Relaxed structures: AgCu2

Shear strain was applied to AgCu2 between [100] and [010]. The strain is the decrease of the right angle between them, in hundredths of a radian. Indices refer to the conventional cell of the ordered crystal (Cmcm). On the hexagonal axes of the simpler crystal in which Ag and Cu aren't told apart, [010] is of the type <10-10> and [100] is of the type <11-20>. Only the atoms relaxed in the strained cells.

AgCu2 (Cmcm), relaxed in PBEsol:
{"group": "Cmcm", "cell": {"a": 8.437, "b": 4.386, "c": 4.276}, "sites": [["Ag", "4c", 0, 0.2034, 0.75], ["Cu", "8g", 0.1797, 0.3141, 0.25]]}

AgCu2 (Cmcm), relaxed in HSE06:
{"group": "Cmcm", "cell": {"a": 8.62, "b": 4.48, "c": 4.353}, "sites": [["Ag", "4c", 0, 0.202, 0.75], ["Cu", "8g", 0.1792, 0.3154, 0.25]]}

AgCu2 (Cmcm), +1.5% shear strain between [100] and [010], relaxed in r2SCAN:
{"group": "P2_1/m", "cell": {"a": 4.387, "b": 4.286, "c": 4.798, "beta": 116.34}, "sites": [["Ag", "2e", 0.2092, 0.75, 0.0018], ["Cu", "2e", 0.1296, 0.25, 0.6362], ["Cu", "2e", 0.4934, 0.25, 0.3628]]}

AgCu2 (Cmcm), +1.5% shear strain between [100] and [010], relaxed in PBEsol:
{"group": "P2_1/m", "cell": {"a": 4.38, "b": 4.274, "c": 4.73, "beta": 116.72}, "sites": [["Ag", "2e", 0.2052, 0.75, 0.0018], ["Cu", "2e", 0.1328, 0.25, 0.6397], ["Cu", "2e", 0.4925, 0.25, 0.3589]]}

AgCu2 (Cmcm), +1.5% shear strain between [100] and [010], relaxed in HSE06:
{"group": "P2_1/m", "cell": {"a": 4.48, "b": 4.354, "c": 4.827, "beta": 116.79}, "sites": [["Ag", "2e", 0.2031, 0.75, 0.001], ["Cu", "2e", 0.1354, 0.25, 0.6415], ["Cu", "2e", 0.4941, 0.25, 0.3587]]}

AgCu2 (Cmcm), +3% shear strain between [100] and [010], relaxed in r2SCAN:
{"group": "P2_1/m", "cell": {"a": 4.387, "b": 4.286, "c": 4.769, "beta": 115.65}, "sites": [["Ag", "2e", 0.21, 0.75, 0.0038], ["Cu", "2e", 0.1291, 0.25, 0.6355], ["Cu", "2e", 0.4936, 0.25, 0.3624]]}

AgCu2 (Cmcm), +3% shear strain between [100] and [010], relaxed in PBEsol:
{"group": "P2_1/m", "cell": {"a": 4.38, "b": 4.274, "c": 4.701, "beta": 116.04}, "sites": [["Ag", "2e", 0.2056, 0.75, 0.0037], ["Cu", "2e", 0.1329, 0.25, 0.6388], ["Cu", "2e", 0.493, 0.25, 0.3584]]}

AgCu2 (Cmcm), +3% shear strain between [100] and [010], relaxed in HSE06:
{"group": "P2_1/m", "cell": {"a": 4.48, "b": 4.354, "c": 4.797, "beta": 116.11}, "sites": [["Ag", "2e", 0.2045, 0.75, 0.0027], ["Cu", "2e", 0.1344, 0.25, 0.6408], ["Cu", "2e", 0.4935, 0.25, 0.3585]]}

AgCu2 (Cmcm), +4.5% shear strain between [100] and [010], relaxed in r2SCAN:
{"group": "P2_1/m", "cell": {"a": 4.388, "b": 4.286, "c": 4.739, "beta": 114.97}, "sites": [["Ag", "2e", 0.2107, 0.75, 0.0058], ["Cu", "2e", 0.1289, 0.25, 0.6347], ["Cu", "2e", 0.4941, 0.25, 0.3621]]}

AgCu2 (Cmcm), +4.5% shear strain between [100] and [010], relaxed in PBEsol:
{"group": "P2_1/m", "cell": {"a": 4.381, "b": 4.274, "c": 4.672, "beta": 115.35}, "sites": [["Ag", "2e", 0.2063, 0.75, 0.0057], ["Cu", "2e", 0.1328, 0.25, 0.6378], ["Cu", "2e", 0.4933, 0.25, 0.3578]]}

AgCu2 (Cmcm), +4.5% shear strain between [100] and [010], relaxed in HSE06:
{"group": "P2_1/m", "cell": {"a": 4.481, "b": 4.354, "c": 4.767, "beta": 115.42}, "sites": [["Ag", "2e", 0.2055, 0.75, 0.0047], ["Cu", "2e", 0.134, 0.25, 0.6398], ["Cu", "2e", 0.4934, 0.25, 0.358]]}
